Relaxed structures: ZnSe

Biaxial strain was applied to ZnSe in the (001) plane. Positive strain is tensile. The atoms and the rest of the lattice relaxed, so that the only stress is the imposed one.

ZnSe (Fm-3m), relaxed in TPSS (VASP):
{"group": "Fm-3m", "cell": {"a": 5.31}, "sites": [["Se", "4b", 0, 0, 0.5], ["Zn", "4a", 0, 0, 0]]}

ZnSe (Fm-3m), relaxed in mBEEF (VASP):
{"group": "Fm-3m", "cell": {"a": 5.36}, "sites": [["Se", "4a", 0, 0, 0], ["Zn", "4b", 0, 0, 0.5]]}

ZnSe (Fm-3m), relaxed in HSE03 (our DFT code):
{"group": "Fm-3m", "cell": {"a": 5.338}, "sites": [["Se", "4a", 0, 0, 0], ["Zn", "4b", 0, 0, 0.5]]}

ZnSe (Fm-3m), +1% biaxial strain in the (001) plane, relaxed in r2SCAN (our DFT code):
{"group": "I4/mmm", "cell": {"a": 3.797, "c": 5.271}, "sites": [["Se", "2b", 0, 0, 0.5], ["Zn", "2a", 0, 0, 0]]}

ZnSe (Fm-3m), +1% biaxial strain in the (001) plane, relaxed in PBEsol (our DFT code):
{"group": "I4/mmm", "cell": {"a": 3.764, "c": 5.231}, "sites": [["Se", "2b", 0, 0, 0.5], ["Zn", "2a", 0, 0, 0]]}

ZnSe (Fm-3m), +1% biaxial strain in the (001) plane, relaxed in LDA (GPAW):
{"group": "I4/mmm", "cell": {"a": 3.72, "c": 5.171}, "sites": [["Se", "2b", 0, 0, 0.5], ["Zn", "2a", 0, 0, 0]]}

ZnSe (Fm-3m), +1% biaxial strain in the (001) plane, relaxed in TPSS (VASP):
{"group": "I4/mmm", "cell": {"a": 3.792, "c": 5.27}, "sites": [["Se", "2b", 0, 0, 0.5], ["Zn", "2a", 0, 0, 0]]}

ZnSe (Fm-3m), +1% biaxial strain in the (001) plane, relaxed in mBEEF (VASP):
{"group": "I4/mmm", "cell": {"a": 3.828, "c": 5.281}, "sites": [["Se", "2b", 0, 0, 0.5], ["Zn", "2a", 0, 0, 0]]}

ZnSe (Fm-3m), +1% biaxial strain in the (001) plane, relaxed in HSE06 (our DFT code):
{"group": "I4/mmm", "cell": {"a": 3.808, "c": 5.289}, "sites": [["Se", "2b", 0, 0, 0.5], ["Zn", "2a", 0, 0, 0]]}

ZnSe (Fm-3m), +1% biaxial strain in the (001) plane, relaxed in HSE03 (our DFT code):
{"group": "I4/mmm", "cell": {"a": 3.812, "c": 5.293}, "sites": [["Se", "2b", 0, 0, 0.5], ["Zn", "2a", 0, 0, 0]]}

ZnSe (Fm-3m), +2% biaxial strain in the (001) plane, relaxed in r2SCAN (our DFT code):
{"group": "I4/mmm", "cell": {"a": 3.834, "c": 5.229}, "sites": [["Se", "2b", 0, 0, 0.5], ["Zn", "2a", 0, 0, 0]]}

ZnSe (Fm-3m), +2% biaxial strain in the (001) plane, relaxed in PBEsol (our DFT code):
{"group": "I4/mmm", "cell": {"a": 3.801, "c": 5.194}, "sites": [["Se", "2b", 0, 0, 0.5], ["Zn", "2a", 0, 0, 0]]}

ZnSe (Fm-3m), +2% biaxial strain in the (001) plane, relaxed in LDA (GPAW):
{"group": "I4/mmm", "cell": {"a": 3.757, "c": 5.134}, "sites": [["Se", "2b", 0, 0, 0.5], ["Zn", "2a", 0, 0, 0]]}

ZnSe (Fm-3m), +2% biaxial strain in the (001) plane, relaxed in TPSS (VASP):
{"group": "I4/mmm", "cell": {"a": 3.83, "c": 5.232}, "sites": [["Se", "2b", 0, 0, 0.5], ["Zn", "2a", 0, 0, 0]]}

ZnSe (Fm-3m), +2% biaxial strain in the (001) plane, relaxed in mBEEF (VASP):
{"group": "I4/mmm", "cell": {"a": 3.866, "c": 5.215}, "sites": [["Se", "2b", 0, 0, 0.5], ["Zn", "2a", 0, 0, 0]]}

ZnSe (Fm-3m), +2% biaxial strain in the (001) plane, relaxed in HSE06 (our DFT code):
{"group": "I4/mmm", "cell": {"a": 3.846, "c": 5.248}, "sites": [["Se", "2b", 0, 0, 0.5], ["Zn", "2a", 0, 0, 0]]}

ZnSe (Fm-3m), +2% biaxial strain in the (001) plane, relaxed in HSE03 (our DFT code):
{"group": "I4/mmm", "cell": {"a": 3.85, "c": 5.252}, "sites": [["Se", "2b", 0, 0, 0.5], ["Zn", "2a", 0, 0, 0]]}

ZnSe (Fm-3m), +3% biaxial strain in the (001) plane, relaxed in r2SCAN (our DFT code):
{"group": "I4/mmm", "cell": {"a": 3.872, "c": 5.188}, "sites": [["Se", "2b", 0, 0, 0.5], ["Zn", "2a", 0, 0, 0]]}

ZnSe (Fm-3m), +3% biaxial strain in the (001) plane, relaxed in PBEsol (our DFT code):
{"group": "I4/mmm", "cell": {"a": 3.838, "c": 5.159}, "sites": [["Se", "2b", 0, 0, 0.5], ["Zn", "2a", 0, 0, 0]]}

ZnSe (Fm-3m), +3% biaxial strain in the (001) plane, relaxed in LDA (GPAW):
{"group": "I4/mmm", "cell": {"a": 3.794, "c": 5.1}, "sites": [["Se", "2b", 0, 0, 0.5], ["Zn", "2a", 0, 0, 0]]}

ZnSe (Fm-3m), +3% biaxial strain in the (001) plane, relaxed in TPSS (VASP):
{"group": "I4/mmm", "cell": {"a": 3.867, "c": 5.198}, "sites": [["Se", "2b", 0, 0, 0.5], ["Zn", "2a", 0, 0, 0]]}

ZnSe (Fm-3m), +3% biaxial strain in the (001) plane, relaxed in mBEEF (VASP):
{"group": "I4/mmm", "cell": {"a": 3.903, "c": 5.176}, "sites": [["Se", "2a", 0, 0, 0], ["Zn", "2b", 0, 0, 0.5]]}

ZnSe (Fm-3m), +3% biaxial strain in the (001) plane, relaxed in HSE06 (our DFT code):
{"group": "I4/mmm", "cell": {"a": 3.883, "c": 5.209}, "sites": [["Se", "2b", 0, 0, 0.5], ["Zn", "2a", 0, 0, 0]]}

ZnSe (Fm-3m), +3% biaxial strain in the (001) plane, relaxed in HSE03 (our DFT code):
{"group": "I4/mmm", "cell": {"a": 3.888, "c": 5.213}, "sites": [["Se", "2b", 0, 0, 0.5], ["Zn", "2a", 0, 0, 0]]}

ZnSe (Fm-3m), +3% biaxial strain in the (001) plane, other dimensions held, relaxed in r2SCAN (our DFT code):
{"group": "I4/mmm", "cell": {"a": 3.872, "c": 5.316}, "sites": [["Se", "2a", 0, 0, 0], ["Zn", "2b", 0, 0, 0.5]]}

ZnSe (Fm-3m), +3% biaxial strain in the (001) plane, other dimensions held, relaxed in PBEsol (our DFT code):
{"group": "I4/mmm", "cell": {"a": 3.838, "c": 5.27}, "sites": [["Se", "2a", 0, 0, 0], ["Zn", "2b", 0, 0, 0.5]]}

ZnSe (Fm-3m), +3% biaxial strain in the (001) plane, other dimensions held, relaxed in LDA (GPAW):
{"group": "I4/mmm", "cell": {"a": 3.794, "c": 5.209}, "sites": [["Se", "2b", 0, 0, 0.5], ["Zn", "2a", 0, 0, 0]]}

ZnSe (Fm-3m), +3% biaxial strain in the (001) plane, other dimensions held, relaxed in TPSS (VASP):
{"group": "I4/mmm", "cell": {"a": 3.867, "c": 5.31}, "sites": [["Se", "2a", 0, 0, 0], ["Zn", "2b", 0, 0, 0.5]]}

ZnSe (Fm-3m), +3% biaxial strain in the (001) plane, other dimensions held, relaxed in mBEEF (VASP):
{"group": "I4/mmm", "cell": {"a": 3.903, "c": 5.359}, "sites": [["Se", "2b", 0, 0, 0.5], ["Zn", "2a", 0, 0, 0]]}

ZnSe (Fm-3m), +3% biaxial strain in the (001) plane, other dimensions held, relaxed in HSE06 (our DFT code):
{"group": "I4/mmm", "cell": {"a": 3.883, "c": 5.332}, "sites": [["Se", "2a", 0, 0, 0], ["Zn", "2b", 0, 0, 0.5]]}

ZnSe (Fm-3m), +3% biaxial strain in the (001) plane, other dimensions held, relaxed in HSE03 (our DFT code):
{"group": "I4/mmm", "cell": {"a": 3.888, "c": 5.338}, "sites": [["Se", "2a", 0, 0, 0], ["Zn", "2b", 0, 0, 0.5]]}
